Relaxed structures: Ga2PSb

One point defect at a time was put into strained Ga2PSb: Sb vacancy; P-on-Sb antisite; Ga-on-Sb antisite. The perfect cell has 32 atoms. Its lattice was held, and the atoms relaxed.

Ga2PSb (P-4m2), under +1% of biaxial strain in the (001) plane, relaxed in PBEsol (VASP):
{"group": "P-4m2", "cell": {"a": 4.117, "c": 5.741}, "sites": [["Ga", "2g", 0, 0.5, 0.7233], ["P", "1d", 0, 0, 0.5], ["Sb", "1b", 0.5, 0.5, 0]]}

A neutral Sb vacancy in Ga2PSb (P-4m2), under +1% of biaxial strain in the (001) plane, 32-atom cell, relaxed in PBEsol (VASP):
{"group": "I-42m", "cell": {"a": 11.644, "c": 11.481}, "sites": [["Ga", "8i", 0.0842, 0.0842, 0.1462], ["Ga", "8i", 0.1364, 0.1364, 0.6284], ["Ga", "16j", 0.1258, 0.37, 0.8602], ["P", "16j", 0.0026, 0.2481, 0.7443], ["Sb", "2b", 0, 0, 0.5], ["Sb", "4c", 0, 0.5, 0], ["Sb", "8i", 0.2252, 0.2252, 0.0057]]}

A neutral P-on-Sb antisite in Ga2PSb (P-4m2), under +1% of biaxial strain in the (001) plane, 32-atom cell, relaxed in PBEsol (VASP):
{"group": "I-42m", "cell": {"a": 11.644, "c": 11.481}, "sites": [["Ga", "8i", 0.1163, 0.1163, 0.1264], ["Ga", "8i", 0.1258, 0.1258, 0.6397], ["Ga", "16j", 0.1245, 0.3726, 0.3601], ["P", "2a", 0, 0, 0], ["P", "16j", 0.0008, 0.2471, 0.7541], ["Sb", "2b", 0, 0, 0.5], ["Sb", "4c", 0, 0.5, 0], ["Sb", "8i", 0.2485, 0.2485, 0.0001]]}

A neutral Ga-on-Sb antisite in Ga2PSb (P-4m2), under +1% of biaxial strain in the (001) plane, 32-atom cell, relaxed in PBEsol (VASP):
{"group": "I-42m", "cell": {"a": 11.644, "c": 11.481}, "sites": [["Ga", "2a", 0, 0, 0], ["Ga", "8i", 0.1142, 0.1142, 0.1382], ["Ga", "8i", 0.1277, 0.1277, 0.6374], ["Ga", "16j", 0.1247, 0.374, 0.8612], ["P", "16j", 0.0003, 0.2498, 0.7488], ["Sb", "2b", 0, 0, 0.5], ["Sb", "4c", 0, 0.5, 0], ["Sb", "8i", 0.2442, 0.2442, 0.0006]]}
